Relaxed structures: C7H5IO2

Hydrostatic pressure was applied to C7H5IO2. The atoms and the lattice relaxed at each pressure.

C7H5IO2 (P21), relaxed in rVV10:
{"group": "P2_1", "cell": {"a": 4.057, "b": 5.976, "c": 14.471, "beta": 92.72}, "sites": [["C", "2a", 0.1336, 0.5558, 0.7195], ["C", "2a", 0.185, 0.6456, 0.6334], ["C", "2a", 0.2335, 0.6375, 0.8078], ["C", "2a", 0.3588, 0.8419, 0.6057], ["C", "2a", 0.4025, 0.8328, 0.8298], ["C", "2a", 0.4788, 0.493, 0.2313], ["C", "2a", 0.4897, 0.5019, 0.3275], ["H", "2a", 0.0067, 0.9003, 0.2829], ["H", "2a", 0.08, 0.5501, 0.5746], ["H", "2a", 0.3515, 0.6347, 0.1978], ["H", "2a", 0.3773, 0.6972, 0.4326], ["H", "2a", 0.452, 0.8707, 0.9029], ["I", "2a", 0.0967, 0.432, 0.9215], ["O", "2a", 0.3405, 0.6787, 0.3632], ["O", "2a", 0.3884, 0.8873, 0.5209]]}

C7H5IO2 (P21), relaxed in r2SCAN+rVV10+SOC:
{"group": "P2_1", "cell": {"a": 4.023, "b": 5.862, "c": 14.681, "beta": 91.59}, "sites": [["C", "2a", 0.1472, 0.5528, 0.7213], ["C", "2a", 0.1957, 0.6403, 0.6359], ["C", "2a", 0.2484, 0.6392, 0.8067], ["C", "2a", 0.3678, 0.8387, 0.6062], ["C", "2a", 0.4177, 0.8383, 0.8257], ["C", "2a", 0.4642, 0.4977, 0.2361], ["C", "2a", 0.4763, 0.5024, 0.3304], ["H", "2a", 0.0079, 0.3947, 0.7211], ["H", "2a", 0.09, 0.5408, 0.5797], ["H", "2a", 0.3364, 0.6429, 0.2052], ["H", "2a", 0.3696, 0.6923, 0.4353], ["H", "2a", 0.4676, 0.8799, 0.8968], ["I", "2a", 0.1094, 0.4389, 0.9198], ["O", "2a", 0.3269, 0.6776, 0.368], ["O", "2a", 0.3927, 0.883, 0.5231]]}

C7H5IO2 (P21), relaxed in HSE06+D3(BJ):
{"group": "P2_1", "cell": {"a": 4.122, "b": 5.929, "c": 14.427, "beta": 93.49}, "sites": [["C", "2a", 0.1349, 0.5593, 0.72], ["C", "2a", 0.1876, 0.646, 0.6346], ["C", "2a", 0.2357, 0.6407, 0.8084], ["C", "2a", 0.362, 0.8399, 0.6067], ["C", "2a", 0.4058, 0.834, 0.8296], ["C", "2a", 0.4759, 0.4925, 0.2312], ["C", "2a", 0.4879, 0.5007, 0.3266], ["H", "2a", 0.0068, 0.9056, 0.2823], ["H", "2a", 0.0828, 0.5506, 0.576], ["H", "2a", 0.3482, 0.6334, 0.1979], ["H", "2a", 0.3818, 0.6877, 0.4312], ["H", "2a", 0.4571, 0.8724, 0.9025], ["I", "2a", 0.1022, 0.4406, 0.9201], ["O", "2a", 0.343, 0.6741, 0.3629], ["O", "2a", 0.3919, 0.8822, 0.5233]]}

C7H5IO2 (P21), at 1.5 GPa, relaxed in r2SCAN+D3(BJ):
{"group": "P2_1", "cell": {"a": 3.849, "b": 5.766, "c": 14.463, "beta": 90.15}, "sites": [["C", "2a", 0.1561, 0.9538, 0.2762], ["C", "2a", 0.1979, 0.8612, 0.3628], ["C", "2a", 0.2597, 0.8672, 0.1903], ["C", "2a", 0.3703, 0.6569, 0.3937], ["C", "2a", 0.4302, 0.6632, 0.1718], ["C", "2a", 0.4494, 0, 0.7649], ["C", "2a", 0.4624, 0.9936, 0.6694], ["H", "2a", 0.0176, 0.1166, 0.276], ["H", "2a", 0.0876, 0.9616, 0.4189], ["H", "2a", 0.3175, 0.8529, 0.7955], ["H", "2a", 0.3539, 0.7936, 0.5628], ["H", "2a", 0.4806, 0.621, 0.1001], ["I", "2a", 0.116, 0.0751, 0.0762], ["O", "2a", 0.3044, 0.8163, 0.6305], ["O", "2a", 0.388, 0.6073, 0.478]]}

C7H5IO2 (P21), at 1.5 GPa, relaxed in rVV10:
{"group": "P2_1", "cell": {"a": 3.852, "b": 5.827, "c": 14.413, "beta": 90.01}, "sites": [["C", "2a", 0.1524, 0.5466, 0.7236], ["C", "2a", 0.1934, 0.6413, 0.6366], ["C", "2a", 0.2558, 0.6313, 0.8107], ["C", "2a", 0.3656, 0.8458, 0.6065], ["C", "2a", 0.4265, 0.8339, 0.8304], ["C", "2a", 0.4522, 0.498, 0.2327], ["C", "2a", 0.4658, 0.5066, 0.3292], ["H", "2a", 0.0141, 0.3841, 0.723], ["H", "2a", 0.0829, 0.5424, 0.5793], ["H", "2a", 0.3186, 0.6434, 0.201], ["H", "2a", 0.353, 0.7104, 0.4363], ["H", "2a", 0.4771, 0.8743, 0.9031], ["I", "2a", 0.1119, 0.4189, 0.9256], ["O", "2a", 0.3051, 0.6851, 0.3674], ["O", "2a", 0.3829, 0.8973, 0.5211]]}

C7H5IO2 (P21), at 1.5 GPa, relaxed in r2SCAN+rVV10+SOC:
{"group": "P2_1", "cell": {"a": 3.821, "b": 5.76, "c": 14.462, "beta": 90.34}, "sites": [["C", "2a", 0.1587, 0.9549, 0.2759], ["C", "2a", 0.199, 0.8619, 0.3626], ["C", "2a", 0.2627, 0.8676, 0.19], ["C", "2a", 0.3714, 0.6569, 0.3936], ["C", "2a", 0.4326, 0.6627, 0.1716], ["C", "2a", 0.447, 0.999, 0.7648], ["C", "2a", 0.4597, 0.9932, 0.6693], ["H", "2a", 0.0209, 0.1188, 0.2754], ["H", "2a", 0.0879, 0.9628, 0.4187], ["H", "2a", 0.3152, 0.851, 0.7954], ["H", "2a", 0.3513, 0.7928, 0.5623], ["H", "2a", 0.4827, 0.6201, 0.0998], ["I", "2a", 0.1177, 0.0762, 0.0758], ["O", "2a", 0.3004, 0.8158, 0.6301], ["O", "2a", 0.3881, 0.6068, 0.478]]}

C7H5IO2 (P21), at 1.5 GPa, relaxed in HSE06+D3(BJ):
{"group": "P2_1", "cell": {"a": 3.862, "b": 5.798, "c": 14.31, "beta": 90.76}, "sites": [["C", "2a", 0.1508, 0.5494, 0.7241], ["C", "2a", 0.1955, 0.6407, 0.6373], ["C", "2a", 0.2542, 0.634, 0.8117], ["C", "2a", 0.3701, 0.8427, 0.607], ["C", "2a", 0.4248, 0.8355, 0.8308], ["C", "2a", 0.4544, 0.4983, 0.2323], ["C", "2a", 0.4669, 0.5059, 0.3284], ["H", "2a", 0.0104, 0.3885, 0.7235], ["H", "2a", 0.0864, 0.5415, 0.5799], ["H", "2a", 0.3221, 0.6436, 0.2005], ["H", "2a", 0.3603, 0.704, 0.435], ["H", "2a", 0.4756, 0.877, 0.9035], ["I", "2a", 0.1137, 0.4264, 0.9249], ["O", "2a", 0.3117, 0.682, 0.3668], ["O", "2a", 0.3924, 0.8899, 0.5225]]}

C7H5IO2 (P21), at 3 GPa, relaxed in r2SCAN+D3(BJ):
{"group": "P2_1", "cell": {"a": 3.726, "b": 5.702, "c": 14.295, "beta": 91.65}, "sites": [["C", "2a", 0.1637, 0.9586, 0.2748], ["C", "2a", 0.1992, 0.8615, 0.3621], ["C", "2a", 0.2696, 0.8726, 0.1884], ["C", "2a", 0.3724, 0.653, 0.3937], ["C", "2a", 0.4379, 0.9987, 0.7654], ["C", "2a", 0.4405, 0.6651, 0.1701], ["C", "2a", 0.4514, 0.9905, 0.669], ["H", "2a", 0.0264, 0.125, 0.2743], ["H", "2a", 0.0848, 0.9619, 0.4183], ["H", "2a", 0.303, 0.8502, 0.796], ["H", "2a", 0.3416, 0.7826, 0.561], ["H", "2a", 0.4912, 0.6231, 0.0978], ["I", "2a", 0.121, 0.0868, 0.0736], ["O", "2a", 0.2866, 0.8117, 0.629], ["O", "2a", 0.3845, 0.5991, 0.4788]]}

C7H5IO2 (P21), at 3 GPa, relaxed in rVV10:
{"group": "P2_1", "cell": {"a": 3.737, "b": 5.753, "c": 14.292, "beta": 91.68}, "sites": [["C", "2a", 0.1628, 0.9585, 0.2748], ["C", "2a", 0.1974, 0.8597, 0.3624], ["C", "2a", 0.2677, 0.8737, 0.1877], ["C", "2a", 0.3695, 0.6507, 0.3934], ["C", "2a", 0.4384, 0.0003, 0.7671], ["C", "2a", 0.4386, 0.6672, 0.1686], ["C", "2a", 0.4526, 0.9904, 0.6701], ["H", "2a", 0.0263, 0.1249, 0.2749], ["H", "2a", 0.0833, 0.9591, 0.4193], ["H", "2a", 0.3018, 0.8532, 0.7984], ["H", "2a", 0.3393, 0.7796, 0.5616], ["H", "2a", 0.4891, 0.6265, 0.0956], ["I", "2a", 0.1183, 0.0916, 0.0722], ["O", "2a", 0.2854, 0.8104, 0.6305], ["O", "2a", 0.3801, 0.5948, 0.4793]]}

C7H5IO2 (P21), at 3 GPa, relaxed in r2SCAN+rVV10+SOC:
{"group": "P2_1", "cell": {"a": 3.705, "b": 5.697, "c": 14.299, "beta": 91.73}, "sites": [["C", "2a", 0.1669, 0.9597, 0.2745], ["C", "2a", 0.2009, 0.8624, 0.362], ["C", "2a", 0.2726, 0.8727, 0.1883], ["C", "2a", 0.3737, 0.6533, 0.3937], ["C", "2a", 0.4358, 0.9977, 0.7654], ["C", "2a", 0.4423, 0.6643, 0.17], ["C", "2a", 0.4487, 0.9903, 0.6689], ["H", "2a", 0.0307, 0.1271, 0.2739], ["H", "2a", 0.0862, 0.9635, 0.4181], ["H", "2a", 0.3015, 0.8482, 0.7959], ["H", "2a", 0.3392, 0.7823, 0.5606], ["H", "2a", 0.4922, 0.6216, 0.0976], ["I", "2a", 0.1227, 0.087, 0.0733], ["O", "2a", 0.2831, 0.8115, 0.6287], ["O", "2a", 0.3845, 0.5989, 0.4788]]}

C7H5IO2 (P21), at 3 GPa, relaxed in HSE06+D3(BJ):
{"group": "P2_1", "cell": {"a": 3.728, "b": 5.721, "c": 14.178, "beta": 90.9}, "sites": [["C", "2a", 0.157, 0.9557, 0.2741], ["C", "2a", 0.1956, 0.8602, 0.3617], ["C", "2a", 0.2628, 0.8712, 0.1865], ["C", "2a", 0.3713, 0.6537, 0.3929], ["C", "2a", 0.4343, 0.6657, 0.1678], ["C", "2a", 0.4435, 0.9996, 0.7679], ["C", "2a", 0.4564, 0.9908, 0.6711], ["H", "2a", 0.0174, 0.1206, 0.2742], ["H", "2a", 0.0823, 0.96, 0.4188], ["H", "2a", 0.308, 0.8524, 0.7994], ["H", "2a", 0.3483, 0.786, 0.5631], ["H", "2a", 0.486, 0.6241, 0.0948], ["I", "2a", 0.1174, 0.0851, 0.0726], ["O", "2a", 0.294, 0.8131, 0.6313], ["O", "2a", 0.3885, 0.6023, 0.4782]]}

C7H5IO2 (P21), at 4.5 GPa, relaxed in r2SCAN+D3(BJ) (doubtful):
{"group": "P2_1", "cell": {"a": 3.64, "b": 5.655, "c": 14.165, "beta": 92.59}, "sites": [["C", "2a", 0.1687, 0.9621, 0.2739], ["C", "2a", 0.1995, 0.8618, 0.3617], ["C", "2a", 0.2757, 0.8762, 0.1871], ["C", "2a", 0.3737, 0.6507, 0.3937], ["C", "2a", 0.431, 0.9974, 0.766], ["C", "2a", 0.4441, 0.9885, 0.6688], ["C", "2a", 0.4462, 0.666, 0.1688], ["H", "2a", 0.0328, 0.1311, 0.2733], ["H", "2a", 0.0822, 0.9624, 0.418], ["H", "2a", 0.2945, 0.8478, 0.7966], ["H", "2a", 0.3331, 0.7752, 0.5597], ["H", "2a", 0.4966, 0.6238, 0.0959], ["I", "2a", 0.1239, 0.0948, 0.0718], ["O", "2a", 0.2743, 0.8087, 0.628], ["O", "2a", 0.3824, 0.5939, 0.4795]]}

C7H5IO2 (P21), at 4.5 GPa, relaxed in rVV10:
{"group": "P2_1", "cell": {"a": 3.654, "b": 5.702, "c": 14.185, "beta": 92.85}, "sites": [["C", "2a", 0.1694, 0.962, 0.2739], ["C", "2a", 0.199, 0.86, 0.3618], ["C", "2a", 0.2757, 0.8775, 0.1867], ["C", "2a", 0.3718, 0.6481, 0.3934], ["C", "2a", 0.4294, 0.9992, 0.7672], ["C", "2a", 0.4441, 0.9882, 0.6696], ["C", "2a", 0.4467, 0.6684, 0.1677], ["H", "2a", 0.0341, 0.1311, 0.2737], ["H", "2a", 0.0818, 0.9594, 0.4187], ["H", "2a", 0.2907, 0.851, 0.7983], ["H", "2a", 0.3305, 0.7723, 0.5601], ["H", "2a", 0.4972, 0.6277, 0.0944], ["I", "2a", 0.1219, 0.0996, 0.0707], ["O", "2a", 0.2724, 0.807, 0.6291], ["O", "2a", 0.3782, 0.5891, 0.4797]]}

C7H5IO2 (P21), at 4.5 GPa, relaxed in r2SCAN+rVV10+SOC:
{"group": "P2_1", "cell": {"a": 3.623, "b": 5.652, "c": 14.165, "beta": 92.75}, "sites": [["C", "2a", 0.1719, 0.963, 0.2737], ["C", "2a", 0.2011, 0.8624, 0.3616], ["C", "2a", 0.2787, 0.8766, 0.187], ["C", "2a", 0.3749, 0.6506, 0.3937], ["C", "2a", 0.429, 0.9968, 0.766], ["C", "2a", 0.4416, 0.9883, 0.6686], ["C", "2a", 0.448, 0.6656, 0.1687], ["H", "2a", 0.0371, 0.133, 0.273], ["H", "2a", 0.0834, 0.9633, 0.4179], ["H", "2a", 0.293, 0.8463, 0.7965], ["H", "2a", 0.3311, 0.7745, 0.5593], ["H", "2a", 0.4975, 0.623, 0.0957], ["I", "2a", 0.1252, 0.0954, 0.0716], ["O", "2a", 0.2711, 0.8084, 0.6277], ["O", "2a", 0.3822, 0.5933, 0.4794]]}

C7H5IO2 (P21), at 4.5 GPa, relaxed in HSE06+D3(BJ):
{"group": "P2_1", "cell": {"a": 3.636, "b": 5.663, "c": 14.078, "beta": 91.9}, "sites": [["C", "2a", 0.1617, 0.9597, 0.2729], ["C", "2a", 0.196, 0.8617, 0.3609], ["C", "2a", 0.268, 0.8744, 0.1851], ["C", "2a", 0.3723, 0.6519, 0.3928], ["C", "2a", 0.4376, 0.9973, 0.7682], ["C", "2a", 0.4385, 0.6654, 0.1667], ["C", "2a", 0.4494, 0.9887, 0.6708], ["H", "2a", 0.0238, 0.1278, 0.2726], ["H", "2a", 0.0804, 0.9625, 0.418], ["H", "2a", 0.3007, 0.8483, 0.7995], ["H", "2a", 0.3393, 0.7798, 0.5616], ["H", "2a", 0.4893, 0.6228, 0.0933], ["I", "2a", 0.1187, 0.0925, 0.0707], ["O", "2a", 0.2814, 0.8101, 0.63], ["O", "2a", 0.386, 0.5978, 0.4786]]}
